Relaxed structures: Li3PS4

In Li3PS4, every S atom was replaced by O or Se. Each began in the structure of Li3PS4, and the atoms and the lattice relaxed within its symmetry.

Li3PS4 (P-43m), relaxed in HSE06 (VASP):
{"group": "P-43m", "cell": {"a": 5.999}, "sites": [["Li", "3c", 0, 0.5, 0.5], ["P", "1b", 0.5, 0.5, 0.5], ["S", "4e", 0.3038, 0.3038, 0.3038]]}

Li3PS4 (P-43m), relaxed in LAK (VASP):
{"group": "P-43m", "cell": {"a": 5.969}, "sites": [["Li", "3c", 0, 0.5, 0.5], ["P", "1b", 0.5, 0.5, 0.5], ["S", "4e", 0.302, 0.302, 0.302]]}

Li3PS4 (P-43m), relaxed in SCAN+rVV10 (VASP):
{"group": "P-43m", "cell": {"a": 5.914}, "sites": [["Li", "3c", 0, 0.5, 0.5], ["P", "1b", 0.5, 0.5, 0.5], ["S", "4e", 0.3006, 0.3006, 0.3006]]}

Li3PS4 (P-43m), relaxed in B1WC (VASP):
{"group": "P-43m", "cell": {"a": 5.975}, "sites": [["Li", "3c", 0, 0.5, 0.5], ["P", "1b", 0.5, 0.5, 0.5], ["S", "4e", 0.303, 0.303, 0.303]]}

Li3PO4 (P-43m), relaxed in HSE06 (VASP):
{"group": "P-43m", "cell": {"a": 4.969}, "sites": [["Li", "3c", 0, 0.5, 0.5], ["O", "4e", 0.3217, 0.3217, 0.3217], ["P", "1b", 0.5, 0.5, 0.5]]}

Li3PO4 (P-43m), relaxed in LDA (VASP):
{"group": "P-43m", "cell": {"a": 4.885}, "sites": [["Li", "3c", 0, 0.5, 0.5], ["O", "4e", 0.3178, 0.3178, 0.3178], ["P", "1b", 0.5, 0.5, 0.5]]}

Li3PO4 (P-43m), relaxed in LAK (VASP):
{"group": "P-43m", "cell": {"a": 4.951}, "sites": [["Li", "3c", 0, 0.5, 0.5], ["O", "4e", 0.3203, 0.3203, 0.3203], ["P", "1b", 0.5, 0.5, 0.5]]}

Li3PO4 (P-43m), relaxed in SCAN+rVV10 (VASP):
{"group": "P-43m", "cell": {"a": 4.92}, "sites": [["Li", "3c", 0, 0.5, 0.5], ["O", "4e", 0.3197, 0.3197, 0.3197], ["P", "1b", 0.5, 0.5, 0.5]]}

Li3PO4 (P-43m), relaxed in B1WC (VASP):
{"group": "P-43m", "cell": {"a": 4.969}, "sites": [["Li", "3c", 0, 0.5, 0.5], ["O", "4e", 0.3214, 0.3214, 0.3214], ["P", "1b", 0.5, 0.5, 0.5]]}

Li3PSe4 (P-43m), relaxed in HSE06 (VASP):
{"group": "P-43m", "cell": {"a": 6.291}, "sites": [["Li", "3c", 0, 0.5, 0.5], ["P", "1b", 0.5, 0.5, 0.5], ["Se", "4e", 0.2979, 0.2979, 0.2979]]}

Li3PSe4 (P-43m), relaxed in LDA (VASP):
{"group": "P-43m", "cell": {"a": 6.089}, "sites": [["Li", "3c", 0, 0.5, 0.5], ["P", "1b", 0.5, 0.5, 0.5], ["Se", "4e", 0.2905, 0.2905, 0.2905]]}

Li3PSe4 (P-43m), relaxed in LAK (VASP):
{"group": "P-43m", "cell": {"a": 6.283}, "sites": [["Li", "3c", 0, 0.5, 0.5], ["P", "1b", 0.5, 0.5, 0.5], ["Se", "4e", 0.2959, 0.2959, 0.2959]]}

Li3PSe4 (P-43m), relaxed in SCAN+rVV10 (VASP):
{"group": "P-43m", "cell": {"a": 6.198}, "sites": [["Li", "3c", 0, 0.5, 0.5], ["P", "1b", 0.5, 0.5, 0.5], ["Se", "4e", 0.2941, 0.2941, 0.2941]]}

Li3PSe4 (P-43m), relaxed in B1WC (VASP):
{"group": "P-43m", "cell": {"a": 6.265}, "sites": [["Li", "3c", 0, 0.5, 0.5], ["P", "1b", 0.5, 0.5, 0.5], ["Se", "4e", 0.2972, 0.2972, 0.2972]]}

Li3PSe4 (P-43m), held on the lattice of Li3PS4, relaxed in HSE06 (VASP):
{"group": "P-43m", "cell": {"a": 5.999}, "sites": [["Li", "3c", 0, 0.5, 0.5], ["P", "1b", 0.5, 0.5, 0.5], ["Se", "4e", 0.2879, 0.2879, 0.2879]]}

Li3PSe4 (P-43m), held on the lattice of Li3PS4, relaxed in LDA (VASP):
{"group": "P-43m", "cell": {"a": 5.822}, "sites": [["Li", "3c", 0, 0.5, 0.5], ["P", "1b", 0.5, 0.5, 0.5], ["Se", "4e", 0.2803, 0.2803, 0.2803]]}

Li3PSe4 (P-43m), held on the lattice of Li3PS4, relaxed in LAK (VASP):
{"group": "P-43m", "cell": {"a": 5.97}, "sites": [["Li", "3c", 0, 0.5, 0.5], ["P", "1b", 0.5, 0.5, 0.5], ["Se", "4e", 0.285, 0.285, 0.285]]}

Li3PSe4 (P-43m), held on the lattice of Li3PS4, relaxed in SCAN+rVV10 (VASP):
{"group": "P-43m", "cell": {"a": 5.905}, "sites": [["Li", "3c", 0, 0.5, 0.5], ["P", "1b", 0.5, 0.5, 0.5], ["Se", "4e", 0.2835, 0.2835, 0.2835]]}

Li3PSe4 (P-43m), held on the lattice of Li3PS4, relaxed in B1WC (VASP):
{"group": "P-43m", "cell": {"a": 5.976}, "sites": [["Li", "3c", 0, 0.5, 0.5], ["P", "1b", 0.5, 0.5, 0.5], ["Se", "4e", 0.2871, 0.2871, 0.2871]]}
